Relaxed structures: InN

Shear strain was applied to InN between [1-100] and [0001]. The strain is the decrease of the right angle between them, in hundredths of a radian. Only the atoms relaxed in the strained cells.

InN (P63mc), relaxed in CAM-B3LYP (our DFT code):
{"group": "P6_3mc", "cell": {"a": 3.533, "c": 5.703}, "sites": [["In", "2b", "1/3", "2/3", 0.9979], ["N", "2b", "1/3", "2/3", 0.3771]]}

InN (P63mc), relaxed in rev-vdW-DF2 (CP2K):
{"group": "P6_3mc", "cell": {"a": 3.584, "c": 5.808}, "sites": [["In", "2b", "1/3", "2/3", 0.9986], ["N", "2b", "1/3", "2/3", 0.3764]]}

InN (P63mc), +1.5% shear strain between [1-100] and [0001], relaxed in PBEsol (VASP):
{"group": "Cm", "cell": {"a": 6.13, "b": 3.539, "c": 5.716, "beta": 90.86}, "sites": [["In", "2a", 0.1674, 0.5, 0.9981], ["In", "2a", 0.334, 0, 0.4981], ["N", "2a", 0.166, 0.5, 0.3769], ["N", "2a", 0.3326, 0, 0.8769]]}

InN (P63mc), +1.5% shear strain between [1-100] and [0001], relaxed in LDA (our DFT code):
{"group": "Cm", "cell": {"a": 6.068, "b": 3.503, "c": 5.664, "beta": 90.86}, "sites": [["In", "2a", 0.1674, 0.5, 0.9982], ["In", "2a", 0.334, 0, 0.4982], ["N", "2a", 0.166, 0.5, 0.3768], ["N", "2a", 0.3326, 0, 0.8768]]}

InN (P63mc), +1.5% shear strain between [1-100] and [0001], relaxed in vdW-DF3-opt1 (Quantum ESPRESSO):
{"group": "Cm", "cell": {"a": 6.135, "b": 3.542, "c": 5.735, "beta": 90.86}, "sites": [["In", "2a", 0.1674, 0.5, 0.9984], ["In", "2a", 0.334, 0, 0.4984], ["N", "2a", 0.166, 0.5, 0.3766], ["N", "2a", 0.3326, 0, 0.8766]]}

InN (P63mc), +1.5% shear strain between [1-100] and [0001], relaxed in CAM-B3LYP (our DFT code):
{"group": "Cm", "cell": {"a": 6.119, "b": 3.533, "c": 5.703, "beta": 90.86}, "sites": [["In", "2a", 0.1672, 0.5, 0.9979], ["In", "2a", 0.334, 0, 0.4979], ["N", "2a", 0.1661, 0.5, 0.3771], ["N", "2a", 0.3327, 0, 0.8771]]}

InN (P63mc), +1.5% shear strain between [1-100] and [0001], relaxed in HSE06 (VASP):
{"group": "Cm", "cell": {"a": 6.132, "b": 3.54, "c": 5.701, "beta": 90.86}, "sites": [["In", "2a", 0.1673, 0.5, 0.9976], ["In", "2a", 0.334, 0, 0.4976], ["N", "2a", 0.1661, 0.5, 0.3774], ["N", "2a", 0.3326, 0, 0.8774]]}

InN (P63mc), +1.5% shear strain between [1-100] and [0001], relaxed in rev-vdW-DF2 (CP2K):
{"group": "Cm", "cell": {"a": 6.208, "b": 3.584, "c": 5.809, "beta": 90.86}, "sites": [["In", "2a", 0.1674, 0.5, 0.9986], ["In", "2a", 0.334, 0, 0.4986], ["N", "2a", 0.166, 0.5, 0.3764], ["N", "2a", 0.3326, 0, 0.8764]]}

InN (P63mc), +3% shear strain between [1-100] and [0001], relaxed in PBEsol (VASP):
{"group": "Cm", "cell": {"a": 6.13, "b": 3.539, "c": 5.717, "beta": 91.72}, "sites": [["In", "2a", 0.1681, 0.5, 0.9981], ["In", "2a", 0.3347, 0, 0.4981], ["N", "2a", 0.1653, 0.5, 0.3769], ["N", "2a", 0.3319, 0, 0.8769]]}

InN (P63mc), +3% shear strain between [1-100] and [0001], relaxed in LDA (our DFT code):
{"group": "Cm", "cell": {"a": 6.069, "b": 3.503, "c": 5.665, "beta": 91.72}, "sites": [["In", "2a", 0.1681, 0.5, 0.9982], ["In", "2a", 0.3348, 0, 0.4982], ["N", "2a", 0.1653, 0.5, 0.3768], ["N", "2a", 0.3318, 0, 0.8768]]}

InN (P63mc), +3% shear strain between [1-100] and [0001], relaxed in vdW-DF3-opt1 (Quantum ESPRESSO):
{"group": "Cm", "cell": {"a": 6.136, "b": 3.542, "c": 5.736, "beta": 91.72}, "sites": [["In", "2a", 0.1681, 0.5, 0.9984], ["In", "2a", 0.3347, 0, 0.4985], ["N", "2a", 0.1653, 0.5, 0.3766], ["N", "2a", 0.3319, 0, 0.8766]]}

InN (P63mc), +3% shear strain between [1-100] and [0001], relaxed in CAM-B3LYP (our DFT code):
{"group": "Cm", "cell": {"a": 6.12, "b": 3.533, "c": 5.704, "beta": 91.72}, "sites": [["In", "2a", 0.1678, 0.5, 0.998], ["In", "2a", 0.3347, 0, 0.498], ["N", "2a", 0.1656, 0.5, 0.377], ["N", "2a", 0.3319, 0, 0.877]]}

InN (P63mc), +3% shear strain between [1-100] and [0001], relaxed in HSE06 (VASP):
{"group": "Cm", "cell": {"a": 6.132, "b": 3.54, "c": 5.701, "beta": 91.72}, "sites": [["In", "2a", 0.1679, 0.5, 0.9976], ["In", "2a", 0.3347, 0, 0.4976], ["N", "2a", 0.1655, 0.5, 0.3774], ["N", "2a", 0.3319, 0, 0.8774]]}

InN (P63mc), +3% shear strain between [1-100] and [0001], relaxed in rev-vdW-DF2 (CP2K):
{"group": "Cm", "cell": {"a": 6.208, "b": 3.584, "c": 5.81, "beta": 91.72}, "sites": [["In", "2a", 0.1681, 0.5, 0.9986], ["In", "2a", 0.3347, 0, 0.4986], ["N", "2a", 0.1653, 0.5, 0.3764], ["N", "2a", 0.3319, 0, 0.8764]]}

InN (P63mc), +4.5% shear strain between [1-100] and [0001], relaxed in PBEsol (VASP):
{"group": "Cm", "cell": {"a": 6.131, "b": 3.539, "c": 5.718, "beta": 92.58}, "sites": [["In", "2a", 0.1687, 0.5, 0.9981], ["In", "2a", 0.3354, 0, 0.4981], ["N", "2a", 0.1647, 0.5, 0.3769], ["N", "2a", 0.3311, 0, 0.8769]]}

InN (P63mc), +4.5% shear strain between [1-100] and [0001], relaxed in LDA (our DFT code):
{"group": "Cm", "cell": {"a": 6.07, "b": 3.503, "c": 5.666, "beta": 92.58}, "sites": [["In", "2a", 0.1688, 0.5, 0.9983], ["In", "2a", 0.3355, 0, 0.4983], ["N", "2a", 0.1647, 0.5, 0.3767], ["N", "2a", 0.331, 0, 0.8767]]}

InN (P63mc), +4.5% shear strain between [1-100] and [0001], relaxed in vdW-DF3-opt1 (Quantum ESPRESSO):
{"group": "Cm", "cell": {"a": 6.137, "b": 3.542, "c": 5.736, "beta": 92.58}, "sites": [["In", "2a", 0.1687, 0.5, 0.9985], ["In", "2a", 0.3355, 0, 0.4985], ["N", "2a", 0.1647, 0.5, 0.3765], ["N", "2a", 0.3311, 0, 0.8765]]}

InN (P63mc), +4.5% shear strain between [1-100] and [0001], relaxed in CAM-B3LYP (our DFT code):
{"group": "Cm", "cell": {"a": 6.12, "b": 3.533, "c": 5.705, "beta": 92.58}, "sites": [["In", "2a", 0.1685, 0.5, 0.9981], ["In", "2a", 0.3353, 0, 0.498], ["N", "2a", 0.165, 0.5, 0.377], ["N", "2a", 0.3312, 0, 0.8769]]}

InN (P63mc), +4.5% shear strain between [1-100] and [0001], relaxed in HSE06 (VASP):
{"group": "Cm", "cell": {"a": 6.133, "b": 3.54, "c": 5.702, "beta": 92.58}, "sites": [["In", "2a", 0.1686, 0.5, 0.9977], ["In", "2a", 0.3354, 0, 0.4977], ["N", "2a", 0.1649, 0.5, 0.3773], ["N", "2a", 0.3311, 0, 0.8773]]}

InN (P63mc), +4.5% shear strain between [1-100] and [0001], relaxed in rev-vdW-DF2 (CP2K):
{"group": "Cm", "cell": {"a": 6.209, "b": 3.584, "c": 5.81, "beta": 92.58}, "sites": [["In", "2a", 0.1688, 0.5, 0.9987], ["In", "2a", 0.3354, 0, 0.4987], ["N", "2a", 0.1648, 0.5, 0.3763], ["N", "2a", 0.3311, 0, 0.8763]]}
